Relaxed structures: NbWIr6

In NbWIr6, every W atom was replaced by Ti, Mo or Ta. Each began in the structure of NbWIr6, and the atoms and the lattice relaxed within its symmetry.

NbWIr6 (P-6m2), relaxed in LAK (VASP):
{"group": "P-6m2", "cell": {"a": 5.58, "c": 4.453}, "sites": [["Ir", "3j", 0.0015, 0.5007, 0], ["Ir", "3k", 0.3407, 0.1703, 0.5], ["Nb", "1a", 0, 0, 0], ["W", "1d", "1/3", "2/3", 0.5]]}

NbTiIr6 (P-6m2), relaxed in PBEsol (VASP):
{"group": "P-6m2", "cell": {"a": 5.484, "c": 4.419}, "sites": [["Ir", "3j", 0.5014, 0.0028, 0], ["Ir", "3k", 0.3386, 0.1693, 0.5], ["Nb", "1a", 0, 0, 0], ["Ti", "1d", "1/3", "2/3", 0.5]]}

NbTiIr6 (P-6m2), relaxed in LAK (VASP):
{"group": "P-6m2", "cell": {"a": 5.565, "c": 4.483}, "sites": [["Ir", "3j", 0.5017, 0.0034, 0], ["Ir", "3k", 0.3399, 0.17, 0.5], ["Nb", "1a", 0, 0, 0], ["Ti", "1d", "1/3", "2/3", 0.5]]}

NbMoIr6 (P-6m2), relaxed in PBEsol (VASP):
{"group": "P-6m2", "cell": {"a": 5.503, "c": 4.401}, "sites": [["Ir", "3j", 0.0011, 0.5005, 0], ["Ir", "3k", 0.3395, 0.1698, 0.5], ["Mo", "1d", "1/3", "2/3", 0.5], ["Nb", "1a", 0, 0, 0]]}

NbMoIr6 (P-6m2), relaxed in LAK (VASP):
{"group": "P-6m2", "cell": {"a": 5.585, "c": 4.459}, "sites": [["Ir", "3j", 0.0018, 0.5009, 0], ["Ir", "3k", 0.3415, 0.1708, 0.5], ["Mo", "1d", "1/3", "2/3", 0.5], ["Nb", "1a", 0, 0, 0]]}

NbTaIr6 (P-6m2), relaxed in LAK (VASP):
{"group": "P-6m2", "cell": {"a": 5.599, "c": 4.499}, "sites": [["Ir", "3j", 0.5029, 0.0058, 0], ["Ir", "3k", 0.339, 0.1695, 0.5], ["Nb", "1a", 0, 0, 0], ["Ta", "1d", "1/3", "2/3", 0.5]]}
